Relaxed structures: BaTiO3

A uniaxial stress strained BaTiO3 along [110]. Positive strain is tensile. The atoms and the rest of the lattice relaxed, so that the only stress is the imposed one.

BaTiO3 (Pm-3m), -0.8% uniaxial strain along [110], relaxed in PBE (Quantum ESPRESSO):
{"group": "Cmmm", "cell": {"a": 5.649, "b": 5.702, "c": 4.038}, "sites": [["Ba", "2c", 0, 0.5, 0.5], ["O", "2d", 0, 0, 0.5], ["O", "4e", 0.25, 0.25, 0], ["Ti", "2a", 0, 0, 0]]}

BaTiO3 (Pm-3m), -1.6% uniaxial strain along [110], relaxed in PBE (Quantum ESPRESSO):
{"group": "Cmmm", "cell": {"a": 5.604, "b": 5.708, "c": 4.049}, "sites": [["Ba", "2c", 0, 0.5, 0.5], ["O", "2d", 0, 0, 0.5], ["O", "4e", 0.25, 0.25, 0], ["Ti", "2a", 0, 0, 0]]}

BaTiO3 (Pm-3m), -2.4% uniaxial strain along [110], relaxed in PBE (Quantum ESPRESSO):
{"group": "Cmmm", "cell": {"a": 5.558, "b": 5.715, "c": 4.06}, "sites": [["Ba", "2c", 0, 0.5, 0.5], ["O", "2d", 0, 0, 0.5], ["O", "4e", 0.25, 0.25, 0], ["Ti", "2a", 0, 0, 0]]}

BaTiO3 (Pm-3m), -2.4% uniaxial strain along [110], other dimensions held, relaxed in PBE (Quantum ESPRESSO):
{"group": "Cmmm", "cell": {"a": 5.558, "b": 5.695, "c": 4.027}, "sites": [["Ba", "2c", 0, 0.5, 0.5], ["O", "2d", 0, 0, 0.5], ["O", "4e", 0.25, 0.25, 0], ["Ti", "2a", 0, 0, 0]]}
